Relaxed structures: UB2O6

In a sheet of UB2O6, one B atom in 6 was replaced by Be, Si or Zn. All runs used one cell of 27 atoms, in which the atoms and the in-plane lattice relaxed.

A sheet of UB2O6, relaxed in r2SCAN:
27
Lattice="6.324 6.3262 0 -6.324 6.3262 0 0 0 16.6095" pbc="T T F"
O -6.147 6.326 6.548
O -1.931 6.326 6.548
O 2.285 6.326 6.548
B -1.526 2.516 8.305
O -0.14 2.635 8.305
O -2.248 3.692 8.305
O 1.968 3.692 8.305
B -3.634 3.811 8.305
B 0.582 3.811 8.305
O -4.088 5.051 8.305
O 0.128 5.051 8.305
O 4.344 5.051 8.305
U -6.127 6.326 8.305
U -1.911 6.326 8.305
U 2.305 6.326 8.305
O -4.088 7.602 8.305
O 0.128 7.602 8.305
O 4.344 7.602 8.305
B -3.634 8.842 8.305
B 0.582 8.842 8.305
O -2.248 8.961 8.305
O 1.968 8.961 8.305
O -0.14 10.018 8.305
B -1.526 10.137 8.305
O -6.147 6.326 10.062
O -1.931 6.326 10.062
O 2.285 6.326 10.062

Si substituting for B in a sheet of UB2O6, 1 in 6, spin-polarized, relaxed in PBEsol:
27
Lattice="6.4567 6.541 0 -6.4178 6.502 0 0 0 16.6095" pbc="T T F"
O -6.215 6.412 6.532
O -1.986 6.624 6.53
O 2.339 6.565 6.53
B -1.666 2.47 8.305
O -0.229 2.549 8.305
O -2.281 3.697 8.305
O 2.129 3.811 8.305
B -3.677 3.914 8.305
Si 0.552 3.918 8.305
O -4.084 5.176 8.305
O 4.459 5.184 8.305
O 0.071 5.372 8.305
U -6.2 6.368 8.305
U -1.987 6.649 8.305
U 2.381 6.624 8.305
O 4.38 7.773 8.305
O -4.118 7.89 8.305
O 0.187 7.889 8.305
B -3.572 9.086 8.305
B 0.636 9.135 8.305
O -2.203 9.238 8.305
O 2.031 9.283 8.305
O -0.096 10.321 8.305
B -1.488 10.451 8.305
O -6.215 6.412 10.078
O -1.986 6.624 10.079
O 2.339 6.565 10.079

Zn substituting for B in a sheet of UB2O6, 1 in 6, spin-polarized, relaxed in PBEsol:
27
Lattice="6.1424 6.5359 0 -6.2452 6.6387 0 0 0 16.6095" pbc="T T F"
O 1.637 5.81 6.514
O -5.599 6.345 6.534
O -1.792 6.91 6.684
O 3.269 7.839 7.44
B -1.942 2.176 7.794
O -2.174 3.576 7.934
O -0.619 1.901 8.059
O 4.327 5.311 8.154
U 2.016 6.252 8.195
B -1.487 10.694 8.234
U -5.733 6.496 8.287
O -4.005 8.068 8.346
O 0.277 8.123 8.349
O -2.216 9.511 8.272
O -0.097 10.532 8.321
Zn -0.036 3.694 8.391
B -3.617 9.368 8.377
O 1.859 3.823 8.52
B -3.346 4.088 8.486
O -3.557 5.418 8.525
U -1.776 7.016 8.46
B 0.684 9.39 8.56
O -0.207 5.568 8.67
O 1.951 9.664 8.988
O 2.389 6.603 9.897
O -5.912 6.573 10.043
O -1.88 7.264 10.223

Zn substituting for B in a sheet of UB2O6, 1 in 6, spin-polarized, relaxed in r2SCAN:
27
Lattice="6.1662 6.5623 0 -6.2645 6.6609 0 0 0 16.6095" pbc="T T F"
O 1.611 5.865 6.538
O -5.612 6.365 6.539
O -1.79 6.916 6.701
O 3.306 7.883 7.405
B -1.938 2.179 7.791
O -2.168 3.577 7.956
O -0.622 1.903 8.07
O 4.343 5.319 8.143
U 2.05 6.291 8.199
B -1.495 10.727 8.23
U -5.753 6.512 8.285
O -4.01 8.107 8.343
O -2.234 9.557 8.266
O -0.109 10.561 8.325
Zn -0.044 3.699 8.407
O 0.273 8.164 8.355
B -3.634 9.406 8.367
O 1.854 3.831 8.498
B -3.35 4.093 8.478
O -3.554 5.42 8.526
U -1.782 7.045 8.469
B 0.681 9.426 8.548
O -0.217 5.576 8.722
O 1.953 9.703 8.949
O 2.439 6.646 9.887
O -5.926 6.586 10.034
O -1.888 7.305 10.223
